Relaxed structures: MgCd5S6

Biaxial strain was applied to MgCd5S6 in the (010) plane. Positive strain is tensile. Indices refer to the conventional cell of the ordered crystal (Cm). On the cubic axes of the simpler crystal in which Mg and Cd aren't told apart, (010) is of the type {110}. The atoms and the rest of the lattice relaxed, so that the only stress is the imposed one.

MgCd5S6 (Cm), relaxed in BEEF-vdW (VASP):
{"group": "Cm", "cell": {"a": 7.254, "b": 12.569, "c": 7.255, "beta": 109.45}, "sites": [["Cd", "2a", 0.0013, 0.5, 0.4986], ["Cd", "4b", 0.0002, 0.3329, 0.0016], ["Cd", "4b", 0.4989, 0.3356, 0.4987], ["Mg", "2a", 0.0004, 0, 0.0007], ["S", "2a", 0.3625, 0, 0.1206], ["S", "2a", 0.3786, 0.5, 0.6392], ["S", "4b", 0.3755, 0.1674, 0.624], ["S", "4b", 0.379, 0.3396, 0.1211]]}

MgCd5S6 (Cm), relaxed in r2SCAN+rVV10 (our DFT code):
{"group": "Cm", "cell": {"a": 7.121, "b": 12.336, "c": 7.122, "beta": 109.45}, "sites": [["Cd", "2a", 0.499, 0, 0.5013], ["Cd", "4b", 0.001, 0.1649, 0.5011], ["Cd", "4b", 0.4997, 0.1671, 0.9984], ["Mg", "2a", 0.4997, 0.5, 0.9997], ["S", "2a", 0.1223, 0, 0.3636], ["S", "2a", 0.1351, 0.5, 0.8787], ["S", "4b", 0.1217, 0.1615, 0.8782], ["S", "4b", 0.1246, 0.3327, 0.3756]]}

MgCd5S6 (Cm), relaxed in WC (SIESTA):
{"group": "Cm", "cell": {"a": 7.124, "b": 12.338, "c": 7.125, "beta": 109.47}, "sites": [["Cd", "2a", 0.0007, 0.5, 0.499], ["Cd", "4b", 0.0004, 0.3331, 0.0014], ["Cd", "4b", 0.4992, 0.3345, 0.4991], ["Mg", "2a", 0.0001, 0, 0.0001], ["S", "2a", 0.3676, 0, 0.1223], ["S", "2a", 0.377, 0.5, 0.6331], ["S", "4b", 0.3753, 0.167, 0.6247], ["S", "4b", 0.3775, 0.337, 0.1226]]}

MgCd5S6 (Cm), -1.2% biaxial strain in the (010) plane, relaxed in r2SCAN (our DFT code):
{"group": "Cm", "cell": {"a": 7.067, "b": 12.543, "c": 7.067, "beta": 109.46}, "sites": [["Cd", "2a", 0.0008, 0.5, 0.4997], ["Cd", "4b", 0.001, 0.3328, 0.9969], ["Cd", "4b", 0.0025, 0.1649, 0.4997], ["Mg", "2a", 0.0006, 0, 0.9988], ["S", "2a", 0.121, 0, 0.3648], ["S", "2a", 0.1338, 0.5, 0.8801], ["S", "4b", 0.1202, 0.1615, 0.8797], ["S", "4b", 0.1232, 0.3327, 0.377]]}

MgCd5S6 (Cm), -1.2% biaxial strain in the (010) plane, relaxed in PBEsol (our DFT code):
{"group": "Cm", "cell": {"a": 7.011, "b": 12.445, "c": 7.011, "beta": 109.47}, "sites": [["Cd", "2a", 0.4991, 0, 0.5003], ["Cd", "4b", 0.4976, 0.3348, 0.5004], ["Cd", "4b", 0.499, 0.167, 0.0029], ["Mg", "2a", 0.4992, 0.5, 0.0014], ["S", "2a", 0.3681, 0, 0.1205], ["S", "2a", 0.3785, 0.5, 0.633], ["S", "4b", 0.3767, 0.1672, 0.6231], ["S", "4b", 0.3792, 0.3373, 0.1209]]}

MgCd5S6 (Cm), -1.2% biaxial strain in the (010) plane, relaxed in BEEF-vdW (VASP):
{"group": "Cm", "cell": {"a": 7.167, "b": 12.715, "c": 7.168, "beta": 109.45}, "sites": [["Cd", "2a", 0.4997, 0, 0.4999], ["Cd", "4b", 0.4976, 0.3356, 0.4999], ["Cd", "4b", 0.4989, 0.1672, 0.0032], ["Mg", "2a", 0.4995, 0.5, 0.0015], ["S", "2a", 0.3636, 0, 0.1193], ["S", "2a", 0.3797, 0.5, 0.6381], ["S", "4b", 0.3769, 0.1675, 0.6229], ["S", "4b", 0.3803, 0.3397, 0.1197]]}

MgCd5S6 (Cm), -1.2% biaxial strain in the (010) plane, relaxed in r2SCAN+rVV10 (our DFT code):
{"group": "Cm", "cell": {"a": 7.036, "b": 12.497, "c": 7.036, "beta": 109.45}, "sites": [["Cd", "2a", 0.0009, 0.5, 0.4997], ["Cd", "4b", 0.0011, 0.3328, 0.9966], ["Cd", "4b", 0.0027, 0.1649, 0.4998], ["Mg", "2a", 0.0005, 0, 0.9988], ["S", "2a", 0.1209, 0, 0.3649], ["S", "2a", 0.1337, 0.5, 0.8802], ["S", "4b", 0.1201, 0.1615, 0.8799], ["S", "4b", 0.1232, 0.3327, 0.377]]}

MgCd5S6 (Cm), -1.2% biaxial strain in the (010) plane, relaxed in WC (SIESTA):
{"group": "Cm", "cell": {"a": 7.039, "b": 12.5, "c": 7.039, "beta": 109.47}, "sites": [["Cd", "2a", 0.4992, 0, 0.5005], ["Cd", "4b", 0.4974, 0.3345, 0.5004], ["Cd", "4b", 0.4991, 0.1669, 0.0029], ["Mg", "2a", 0.4992, 0.5, 0.0014], ["S", "2a", 0.3688, 0, 0.1208], ["S", "2a", 0.3785, 0.5, 0.6322], ["S", "4b", 0.3765, 0.1671, 0.6233], ["S", "4b", 0.3791, 0.3369, 0.121]]}

MgCd5S6 (Cm), -2.4% biaxial strain in the (010) plane, relaxed in r2SCAN (our DFT code):
{"group": "Cm", "cell": {"a": 6.981, "b": 12.704, "c": 6.981, "beta": 109.46}, "sites": [["Cd", "2a", 0.0028, 0.5, 0.498], ["Cd", "4b", 0.0024, 0.3327, 0.995], ["Cd", "4b", 0.0043, 0.1649, 0.4983], ["Mg", "2a", 0.0014, 0, 0.9977], ["S", "2a", 0.1197, 0, 0.3662], ["S", "2a", 0.1323, 0.5, 0.8816], ["S", "4b", 0.1185, 0.1615, 0.8814], ["S", "4b", 0.1218, 0.3326, 0.3784]]}

MgCd5S6 (Cm), -2.4% biaxial strain in the (010) plane, relaxed in PBEsol (our DFT code):
{"group": "Cm", "cell": {"a": 6.926, "b": 12.605, "c": 6.926, "beta": 109.47}, "sites": [["Cd", "2a", 0.0026, 0.5, 0.4981], ["Cd", "4b", 0.0024, 0.333, 0.9954], ["Cd", "4b", 0.0041, 0.1653, 0.4981], ["Mg", "2a", 0.002, 0, 0.9973], ["S", "2a", 0.1199, 0, 0.3682], ["S", "2a", 0.1307, 0.5, 0.8811], ["S", "4b", 0.1191, 0.1628, 0.8808], ["S", "4b", 0.1218, 0.3328, 0.3784]]}

MgCd5S6 (Cm), -2.4% biaxial strain in the (010) plane, relaxed in BEEF-vdW (VASP):
{"group": "Cm", "cell": {"a": 7.08, "b": 12.87, "c": 7.081, "beta": 109.45}, "sites": [["Cd", "2a", 0.4978, 0, 0.5015], ["Cd", "4b", 0.4959, 0.3356, 0.5012], ["Cd", "4b", 0.4977, 0.1674, 0.0049], ["Mg", "2a", 0.4987, 0.5, 0.0024], ["S", "2a", 0.3651, 0, 0.1178], ["S", "2a", 0.3808, 0.5, 0.6367], ["S", "4b", 0.3782, 0.1676, 0.6216], ["S", "4b", 0.3819, 0.3397, 0.1181]]}

MgCd5S6 (Cm), -2.4% biaxial strain in the (010) plane, relaxed in r2SCAN+rVV10 (our DFT code):
{"group": "Cm", "cell": {"a": 6.95, "b": 12.665, "c": 6.951, "beta": 109.45}, "sites": [["Cd", "2a", 0.497, 0, 0.5022], ["Cd", "4b", 0.4953, 0.3351, 0.5017], ["Cd", "4b", 0.4975, 0.1673, 0.0053], ["Mg", "2a", 0.4986, 0.5, 0.0023], ["S", "2a", 0.368, 0, 0.1182], ["S", "2a", 0.3804, 0.5, 0.6336], ["S", "4b", 0.3783, 0.1674, 0.6215], ["S", "4b", 0.3818, 0.3385, 0.1183]]}

MgCd5S6 (Cm), -2.4% biaxial strain in the (010) plane, relaxed in WC (SIESTA):
{"group": "Cm", "cell": {"a": 6.954, "b": 12.666, "c": 6.954, "beta": 109.47}, "sites": [["Cd", "2a", 0.0025, 0.5, 0.4979], ["Cd", "4b", 0.0025, 0.3331, 0.9953], ["Cd", "4b", 0.0042, 0.1655, 0.4982], ["Mg", "2a", 0.0021, 0, 0.9971], ["S", "2a", 0.1198, 0, 0.369], ["S", "2a", 0.13, 0.5, 0.8809], ["S", "4b", 0.1193, 0.1631, 0.8808], ["S", "4b", 0.1218, 0.3328, 0.3783]]}

MgCd5S6 (Cm), -3.6% biaxial strain in the (010) plane, relaxed in r2SCAN (our DFT code):
{"group": "Cm", "cell": {"a": 6.895, "b": 12.87, "c": 6.895, "beta": 109.46}, "sites": [["Cd", "2a", 0.495, 0, 0.5038], ["Cd", "4b", 0.4937, 0.3351, 0.5032], ["Cd", "4b", 0.4961, 0.1674, 0.0069], ["Mg", "2a", 0.4977, 0.5, 0.0035], ["S", "2a", 0.3695, 0, 0.1167], ["S", "2a", 0.3817, 0.5, 0.6322], ["S", "4b", 0.3797, 0.1675, 0.62], ["S", "4b", 0.3835, 0.3385, 0.1167]]}

MgCd5S6 (Cm), -3.6% biaxial strain in the (010) plane, relaxed in PBEsol (our DFT code):
{"group": "Cm", "cell": {"a": 6.841, "b": 12.77, "c": 6.841, "beta": 109.47}, "sites": [["Cd", "2a", 0.0046, 0.5, 0.4963], ["Cd", "4b", 0.0039, 0.333, 0.9936], ["Cd", "4b", 0.006, 0.1652, 0.4965], ["Mg", "2a", 0.0033, 0, 0.9958], ["S", "2a", 0.1183, 0, 0.3694], ["S", "2a", 0.1293, 0.5, 0.8829], ["S", "4b", 0.1172, 0.1629, 0.8827], ["S", "4b", 0.1202, 0.3327, 0.38]]}

MgCd5S6 (Cm), -3.6% biaxial strain in the (010) plane, relaxed in BEEF-vdW (VASP):
{"group": "Cm", "cell": {"a": 6.993, "b": 13.031, "c": 6.994, "beta": 109.45}, "sites": [["Cd", "2a", 0.0045, 0.5, 0.4966], ["Cd", "4b", 0.0035, 0.3325, 0.9933], ["Cd", "4b", 0.0062, 0.1644, 0.4974], ["Mg", "2a", 0.0018, 0, 0.9964], ["S", "2a", 0.118, 0, 0.3648], ["S", "2a", 0.133, 0.5, 0.8836], ["S", "4b", 0.1162, 0.1603, 0.8837], ["S", "4b", 0.1205, 0.3323, 0.3799]]}

MgCd5S6 (Cm), -3.6% biaxial strain in the (010) plane, relaxed in r2SCAN+rVV10 (our DFT code):
{"group": "Cm", "cell": {"a": 6.865, "b": 12.837, "c": 6.865, "beta": 109.45}, "sites": [["Cd", "2a", 0.0054, 0.5, 0.4959], ["Cd", "4b", 0.0039, 0.3326, 0.9926], ["Cd", "4b", 0.0069, 0.165, 0.4966], ["Mg", "2a", 0.0023, 0, 0.9964], ["S", "2a", 0.1182, 0, 0.3681], ["S", "2a", 0.13, 0.5, 0.8835], ["S", "4b", 0.1161, 0.1615, 0.8837], ["S", "4b", 0.1201, 0.3325, 0.3802]]}

MgCd5S6 (Cm), -3.6% biaxial strain in the (010) plane, relaxed in WC (SIESTA):
{"group": "Cm", "cell": {"a": 6.868, "b": 12.838, "c": 6.868, "beta": 109.47}, "sites": [["Cd", "2a", 0.0043, 0.5, 0.4961], ["Cd", "4b", 0.0041, 0.3332, 0.9936], ["Cd", "4b", 0.0061, 0.1655, 0.4965], ["Mg", "2a", 0.0037, 0, 0.9953], ["S", "2a", 0.118, 0, 0.3701], ["S", "2a", 0.1287, 0.5, 0.8827], ["S", "4b", 0.1173, 0.1633, 0.8827], ["S", "4b", 0.1201, 0.3328, 0.38]]}

MgCd5S6 (Cm), -3.6% biaxial strain in the (010) plane, other dimensions held, relaxed in r2SCAN (our DFT code):
{"group": "Cm", "cell": {"a": 6.895, "b": 12.39, "c": 6.895, "beta": 109.46}, "sites": [["Cd", "2a", 0.4978, 0, 0.5011], ["Cd", "4b", 0.496, 0.3354, 0.5008], ["Cd", "4b", 0.4983, 0.1674, 0.0049], ["Mg", "2a", 0.4993, 0.5, 0.0019], ["S", "2a", 0.3667, 0, 0.1185], ["S", "2a", 0.3798, 0.5, 0.6353], ["S", "4b", 0.3777, 0.1675, 0.6222], ["S", "4b", 0.3813, 0.339, 0.1187]]}

MgCd5S6 (Cm), -3.6% biaxial strain in the (010) plane, other dimensions held, relaxed in PBEsol (our DFT code):
{"group": "Cm", "cell": {"a": 6.841, "b": 12.291, "c": 6.841, "beta": 109.47}, "sites": [["Cd", "2a", 0.0021, 0.5, 0.4989], ["Cd", "4b", 0.0017, 0.3329, 0.9956], ["Cd", "4b", 0.0039, 0.1649, 0.499], ["Mg", "2a", 0.0011, 0, 0.9976], ["S", "2a", 0.1205, 0, 0.3665], ["S", "2a", 0.1318, 0.5, 0.8809], ["S", "4b", 0.1193, 0.1622, 0.8807], ["S", "4b", 0.1224, 0.3326, 0.3778]]}

MgCd5S6 (Cm), -3.6% biaxial strain in the (010) plane, other dimensions held, relaxed in BEEF-vdW (VASP):
{"group": "Cm", "cell": {"a": 6.993, "b": 12.569, "c": 6.994, "beta": 109.45}, "sites": [["Cd", "2a", 0.0021, 0.5, 0.4991], ["Cd", "4b", 0.0015, 0.3326, 0.9949], ["Cd", "4b", 0.004, 0.1643, 0.4996], ["Mg", "2a", 0.0006, 0, 0.9983], ["S", "2a", 0.1198, 0, 0.3625], ["S", "2a", 0.1355, 0.5, 0.882], ["S", "4b", 0.1182, 0.16, 0.8819], ["S", "4b", 0.1223, 0.3323, 0.3777]]}

MgCd5S6 (Cm), -3.6% biaxial strain in the (010) plane, other dimensions held, relaxed in r2SCAN+rVV10 (our DFT code):
{"group": "Cm", "cell": {"a": 6.865, "b": 12.336, "c": 6.865, "beta": 109.45}, "sites": [["Cd", "2a", 0.0023, 0.5, 0.4987], ["Cd", "4b", 0.0017, 0.3326, 0.9949], ["Cd", "4b", 0.0043, 0.1646, 0.4994], ["Mg", "2a", 0.0004, 0, 0.9981], ["S", "2a", 0.1202, 0, 0.3647], ["S", "2a", 0.1331, 0.5, 0.8815], ["S", "4b", 0.1186, 0.1609, 0.8815], ["S", "4b", 0.1224, 0.3325, 0.3778]]}

MgCd5S6 (Cm), -3.6% biaxial strain in the (010) plane, other dimensions held, relaxed in WC (SIESTA):
{"group": "Cm", "cell": {"a": 6.868, "b": 12.339, "c": 6.868, "beta": 109.47}, "sites": [["Cd", "2a", 0.0019, 0.5, 0.4988], ["Cd", "4b", 0.0018, 0.333, 0.9954], ["Cd", "4b", 0.0037, 0.1652, 0.4991], ["Mg", "2a", 0.0013, 0, 0.9979], ["S", "2a", 0.1204, 0, 0.3673], ["S", "2a", 0.1315, 0.5, 0.8807], ["S", "4b", 0.1196, 0.1624, 0.8806], ["S", "4b", 0.1223, 0.3327, 0.3775]]}
